Trigonal TiSn3S4Te4 from first principles

The starting structure is that of SnS2 (Fd-3m), with 1/2 of the S replaced by Te and 1/4 of the Sn replaced by Ti in one ordered arrangement.

We optimised the atoms and lattice with plane-wave PBEsol in VASP, keeping the symmetry. For comparison we relaxed it with the machine-learned potential PET-OMat-S.

Computing times, on virtual CPUs of a shared server
Method | k-points | One run
PBEsol (VASP) | 5×5×5 | 2.8 min on 2 CPUs
PET-OMat-S | n/a | under 1 s on 1 CPU
One run is the wall time to compute the 12-atom cell from scratch, at fixed geometry with those k-points, plus any analysis of its bands, orbitals and charges, which differs between methods.

The density of states is a broadened average over interpolated bands, and can be 20% or more from the value at the Fermi level itself. The formation energy's elemental references include the S8 molecule.

The crystal is trigonal (R3m). Its primitive cell in fractional coordinates:
a, b, c = 7.717, 7.717, 7.717 Å; α, β, γ = 60.87°, 60.87°, 60.87°
S 0.85 0.3921 0.3921
S 0.3844 0.3844 0.3844
S 0.3921 0.85 0.3921
S 0.3921 0.3921 0.85
Ti 0.6033 0.6033 0.6033
Sn 0.1459 0.6189 0.6189
Sn 0.6189 0.1459 0.6189
Sn 0.6189 0.6189 0.1459
Te 0.3561 0.8619 0.8619
Te 0.9145 0.9145 0.9145
Te 0.8619 0.3561 0.8619
Te 0.8619 0.8619 0.3561

Formation energy (eV/atom): PBEsol gives −0.421, PET-OMat-S gives −0.414
Volume per atom (Å³): PBEsol gives 27.62, PET-OMat-S gives 28.90
Bulk modulus (GPa): PET-OMat-S gives 31
Density of states within 0.4 eV of E_F (states/eV per atom): PBEsol gives 0.39

It has no band gap in PBEsol.

At 0 K, PET-OMat-S finds no imaginary vibration at the zone centre.